Hexagonal Zr2Co3Ga from first principles

The starting structure is Materials Project mp-1215817.

Method
VASP relaxed the atoms and the lattice in PBE, with PBE PAW potentials (Co, Ga_d, Zr_sv), a 520 eV cutoff, Gaussian smearing of 0.1 eV and 6×6×4 k-points along the computed cell's own vectors. The spins are collinear and spin–orbit coupling is left out, so no moment has an orbital part. An atom's moment is the part within a sphere round it, so the atoms' moments needn't add up to the cell's.

Computing times, on virtual CPUs of a shared server
Method | k-points | Work | Runs | Total CPU time
PBE (VASP) | 6×6×4 | 1 cell of 12 atoms, relaxed | 5 | 5.1 h
A total includes any relaxation, mostly from another method's geometry, and further runs for band edges, spin states, other properties or references, whose cells and meshes can differ.

The PBE formation energy is against the pure elements, each relaxed by the same method, and has no fitted corrections. In a test on known compounds, such values lay typically 0.05 eV per atom from measured enthalpies, and over 0.18 in one case of ten. It doesn't show whether the crystal is stable against other compounds.

Structure
The crystal is hexagonal (P63/mmc). Its 12-atom cell in JSON:
{"lattice_angstrom": [[5.0748, 0.0, 0.0], [-2.5374, 4.3949, 0.0], [0.0, 0.0, 7.7478]], "species": ["Co", "Co", "Co", "Co", "Co", "Co", "Ga", "Ga", "Zr", "Zr", "Zr", "Zr"], "fractional": [[0.1725, 0.345, 0.75], [0.655, 0.8275, 0.75], [0.1725, 0.8275, 0.75], [0.8275, 0.655, 0.25], [0.345, 0.1725, 0.25], [0.8275, 0.1725, 0.25], [0.0, 0.0, 0.0], [0.0, 0.0, 0.5], [0.6667, 0.3333, 0.9391], [0.3333, 0.6667, 0.0609], [0.3333, 0.6667, 0.4391], [0.6667, 0.3333, 0.5609]]}

Spin moments in μB, in the same order of atoms:
PBE: 0.00 0.00 0.00 0.00 0.00 0.00 0.00 0.00 0.00 0.00 0.00 0.00

Results
Net spin moment of the 12-atom cell: PBE gives 0.00 μB
Formation energy: PBE gives −0.435 eV/atom
Volume: PBE gives 14.40 Å³ per atom

In PBE the state given has no atom with a moment of 0.1 μB or more, and no gap or one of under 0.1 eV. Its spins started with sizes of 2.5 μB on Co. The crystal was first relaxed from a start with parallel spins, and two other patterns of signs were then tried at that geometry. Both ended with much the same moments as the first. An order that wasn't tried may lie lower. The relaxation kept the symmetry of the atoms and their starting spins. Any distortions of under 0.02 Å were then averaged out.